Crystal record: Nb3Ta3PtAl (R3)

Nb3Ta3PtAl was built from Nb3Mo3PtAl (R3; itself made from Mo3Al by substitution) by replacing Mo by Ta.

r2SCAN: meta-GGA DFT (VASP), gave the structure
PBEsol: plane-wave DFT (VASP), relaxed for itself
SevenNet-l3i5: machine-learned potential, relaxed for itself
WC: all-electron DFT with the Wu-Cohen GGA (FLEUR), at the r2SCAN geometry

Computing times, on virtual CPUs of a shared server
Method | k-points | One run
r2SCAN (VASP) | 8×8×8 | not given
PBEsol (VASP) | 8×8×8 | not given
WC (FLEUR) | 8×8×8 | 12 min on 8 CPUs
SCAN (VASP) | 8×8×8 | not given
SevenNet-l3i5 | n/a | under 1 s on 1 CPU
One run is the wall time to compute the 8-atom cell from scratch, at fixed geometry with those k-points, plus any analysis of its bands, orbitals and charges, which differs between methods.

The density of states is a broadened average over interpolated bands, and can be 20% or more from the value at the Fermi level itself. The k-mesh alone can make changes of about 3% in the density of states, so its trend here is hardly resolved.

Method | Formation energy (eV/atom) | Volume per atom (Å³) | Bulk modulus (GPa) | Density of states at E_F (states/eV per atom)
r2SCAN | −0.343 | 17.30 | n/a | 1.19
PBEsol | −0.305 | 16.95 | n/a | 1.30
SevenNet-l3i5 | −0.262 | 17.64 | 192 | n/a
WC | n/a | n/a | n/a | 1.32

It has no band gap in r2SCAN, and the states at the Fermi level are mainly Nb d and Ta d.

At 0 K, SevenNet-l3i5 finds no imaginary vibration in a supercell of 64 atoms.

The crystal is trigonal, R3 (No. 146, hexagonal axes), with a = 7.317 Å, c = 8.958 Å. Its sites are Al 3a (0, 0, 0.000); Nb 9b (0.6660, 0.0827, 0.083); Ta 9b (0.0008, 0.2501, 0.251); Pt 3a (0, 0, 0.498).